Relaxed structures: W2O3S3

In W2O3S3, every S atom was replaced by Se or Te. Each began in the structure of W2O3S3, and the atoms and the lattice relaxed within its symmetry.

W2O3S3 (Cmm2), unstable to distortion according to a learned potential, relaxed in PBEsol:
{"group": "Cmm2", "cell": {"a": 7.105, "b": 8.878, "c": 6.113}, "sites": [["O", "2b", 0, 0.5, 0.6335], ["O", "4d", 0.2356, 0.5, 0.0434], ["S", "2a", 0, 0, 0.4407], ["S", "4e", 0, 0.231, 0.9156], ["W", "2a", 0, 0, 0.096], ["W", "2b", 0, 0.5, 0.9118]]}

W2O3Se3 (Cmm2), held on the lattice of W2O3S3, relaxed in PBEsol:
{"group": "Cmm2", "cell": {"a": 7.105, "b": 8.883, "c": 6.105}, "sites": [["O", "2b", 0, 0.5, 0.6343], ["O", "4d", 0.2322, 0.5, 0.0559], ["Se", "2a", 0, 0, 0.4701], ["Se", "4e", 0, 0.2236, 0.8823], ["W", "2a", 0, 0, 0.1049], ["W", "2b", 0, 0.5, 0.9142]]}
